Relaxed structures: V3Mo4

One point defect at a time was put into V3Mo4: V vacancy; Mo-on-V antisite. The perfect cell has 28 atoms. Its lattice was held, and the atoms relaxed.

V3Mo4 (R-3), relaxed in r2SCAN+SOC:
{"group": "R-3", "cell": {"a": 11.517, "c": 5.305}, "sites": [["Mo", "3a", 0, 0, 0], ["Mo", "3b", 0, 0, 0.5], ["Mo", "18f", 0.0478, 0.8085, 0.6678], ["V", "18f", 0.0481, 0.8089, 0.1654]]}

A neutral V vacancy in V3Mo4 (R-3), 28-atom cell, relaxed in r2SCAN:
27
Lattice="5.7577 -3.3242 3.5363 -5.7577 -3.3242 3.5363 0 -6.6484 -3.5363" pbc="T T T"
Mo -0.009 -6.654 -0.897
Mo 1.641 -8.554 -0.001
Mo -2.52 -7.173 -0.003
Mo 0.833 -4.256 0.001
V 3.276 -10.443 0.863
V -0.813 -9.025 0.901
V -4.951 -7.584 0.887
V 2.474 -6.168 0.894
V -1.647 -4.749 0.882
V 1.659 -1.918 0.882
Mo -3.266 -9.493 1.708
Mo 0.844 -10.943 1.787
Mo 4.096 -8.075 1.766
Mo -0.008 -6.638 1.772
Mo -4.068 -5.206 1.785
Mo 3.289 -3.8 1.778
Mo -0.881 -2.389 1.77
V -1.647 -11.395 2.65
V -2.474 -7.121 2.636
V 1.656 -8.563 2.657
V 4.944 -5.708 2.673
V 0.813 -4.255 2.656
Mo -0.824 -9.04 3.531
Mo -1.672 -4.686 3.521
Mo -5.713 -3.334 3.529
Mo 2.488 -6.17 3.573
Mo 0.005 -6.65 4.42

A neutral V vacancy in V3Mo4 (R-3), 28-atom cell, relaxed in PBEsol:
27
Lattice="5.7174 -3.3009 3.5139 -5.7174 -3.3009 3.5139 0 -6.6019 -3.5139" pbc="T T T"
Mo -0.008 -6.607 -0.891
Mo 1.631 -8.495 0
Mo -2.501 -7.12 -0.002
Mo 0.827 -4.226 0.002
V 3.257 -10.371 0.859
V -0.807 -8.964 0.894
V -4.913 -7.53 0.882
V 2.456 -6.125 0.886
V -1.637 -4.718 0.874
V 1.643 -1.903 0.879
Mo -3.243 -9.427 1.699
Mo 0.839 -10.864 1.776
Mo 4.068 -8.016 1.754
Mo -0.007 -6.592 1.76
Mo -4.041 -5.171 1.774
Mo 3.263 -3.774 1.766
Mo -0.872 -2.374 1.758
V -1.635 -11.316 2.631
V 1.643 -8.5 2.642
V -2.456 -7.072 2.62
V 0.808 -4.227 2.64
V 4.909 -5.667 2.654
Mo -0.819 -8.977 3.508
Mo 2.47 -6.126 3.549
Mo -1.661 -4.655 3.498
Mo -5.676 -3.31 3.507
Mo 0.003 -6.601 4.391

A neutral V vacancy in V3Mo4 (R-3), 28-atom cell, relaxed in r2SCAN+SOC:
27
Lattice="5.7583 -3.3245 3.5365 -5.7583 -3.3245 3.5365 0 -6.6491 -3.5365" pbc="T T T"
Mo -0.01 -6.654 -0.897
Mo 1.641 -8.555 -0.001
Mo -2.521 -7.174 -0.003
Mo 0.833 -4.256 0.001
V 3.277 -10.445 0.864
V -0.814 -9.026 0.9
V -4.951 -7.585 0.887
V 2.474 -6.169 0.894
V -1.647 -4.749 0.881
V 1.659 -1.918 0.882
Mo -3.267 -9.494 1.708
Mo 0.844 -10.944 1.787
Mo 4.097 -8.075 1.766
Mo -0.008 -6.638 1.772
Mo -4.068 -5.207 1.785
Mo 3.289 -3.8 1.778
Mo -0.881 -2.39 1.77
V -1.647 -11.396 2.649
V -2.474 -7.122 2.636
V 1.656 -8.563 2.658
V 4.945 -5.709 2.673
V 0.813 -4.255 2.656
Mo -0.824 -9.041 3.531
Mo -1.672 -4.686 3.521
Mo -5.714 -3.335 3.529
Mo 2.488 -6.17 3.573
Mo 0.005 -6.65 4.42

A neutral Mo-on-V antisite in V3Mo4 (R-3), 28-atom cell, relaxed in r2SCAN:
28
Lattice="5.7577 -3.3242 3.5363 -5.7577 -3.3242 3.5363 0 -6.6484 -3.5363" pbc="T T T"
Mo 0.002 -6.648 -0.883
Mo 5.744 -9.975 0.005
Mo 1.653 -8.558 0.005
Mo -2.476 -7.111 0.012
Mo 0.827 -4.262 0.006
V 3.282 -10.44 0.869
V -0.811 -9.03 0.899
V -4.944 -7.579 0.885
V 2.478 -6.169 0.891
V -1.645 -4.75 0.883
V 1.652 -1.918 0.885
Mo 0.82 -10.901 1.768
Mo -3.277 -9.495 1.779
Mo 4.105 -8.063 1.763
Mo 0.001 -6.648 1.768
Mo -4.11 -5.245 1.769
Mo 3.277 -3.802 1.775
Mo -0.813 -2.385 1.756
V 1.655 -8.552 2.644
V -2.479 -7.129 2.647
V 0.824 -4.265 2.644
V -1.654 -11.389 2.66
V 4.932 -5.71 2.658
Mo -3.28 -2.844 2.659
Mo -0.827 -9.036 3.53
Mo 2.48 -6.172 3.515
Mo -1.645 -4.749 3.536
Mo -0.011 -6.654 4.413

A neutral Mo-on-V antisite in V3Mo4 (R-3), 28-atom cell, relaxed in PBEsol:
28
Lattice="5.7174 -3.3009 3.5139 -5.7174 -3.3009 3.5139 0 -6.6019 -3.5139" pbc="T T T"
Mo 0.002 -6.601 -0.877
Mo 5.703 -9.905 0.005
Mo 1.642 -8.499 0.006
Mo -2.46 -7.06 0.013
Mo 0.822 -4.231 0.006
V 3.26 -10.367 0.865
V -0.807 -8.965 0.892
V -4.909 -7.528 0.88
V 2.46 -6.126 0.884
V -1.633 -4.717 0.878
V 1.641 -1.903 0.88
Mo -0.807 -2.369 1.744
Mo 0.813 -10.823 1.757
Mo -3.253 -9.429 1.769
Mo 4.075 -8.006 1.751
Mo 0 -6.602 1.756
Mo -4.081 -5.21 1.757
Mo 3.253 -3.775 1.763
V -1.642 -11.311 2.642
V 1.643 -8.492 2.628
V -2.461 -7.079 2.631
V 4.898 -5.669 2.64
V 0.818 -4.236 2.628
Mo -3.259 -2.824 2.641
Mo -0.822 -8.974 3.507
Mo 2.464 -6.129 3.492
Mo -1.633 -4.715 3.514
Mo -0.01 -6.608 4.385

A neutral Mo-on-V antisite in V3Mo4 (R-3), 28-atom cell, relaxed in r2SCAN+SOC:
28
Lattice="5.7583 -3.3245 3.5365 -5.7583 -3.3245 3.5365 0 -6.6491 -3.5365" pbc="T T T"
Mo 0.002 -6.649 -0.883
Mo 5.745 -9.976 0.005
Mo 1.653 -8.559 0.005
Mo -2.477 -7.112 0.012
Mo 0.827 -4.262 0.006
V 3.283 -10.441 0.869
V -0.812 -9.031 0.899
V -4.944 -7.58 0.886
V 2.478 -6.17 0.891
V -1.645 -4.75 0.883
V 1.652 -1.918 0.885
Mo 0.82 -10.902 1.768
Mo -3.277 -9.496 1.779
Mo 4.105 -8.064 1.763
Mo 0.001 -6.649 1.768
Mo -4.11 -5.245 1.769
Mo 3.277 -3.802 1.775
Mo -0.813 -2.385 1.756
V 1.655 -8.553 2.644
V -2.48 -7.13 2.647
V 0.825 -4.266 2.644
V -1.654 -11.391 2.66
V 4.933 -5.71 2.658
Mo -3.281 -2.844 2.659
Mo -0.827 -9.037 3.53
Mo 2.48 -6.173 3.516
Mo -1.645 -4.749 3.536
Mo -0.011 -6.655 4.413
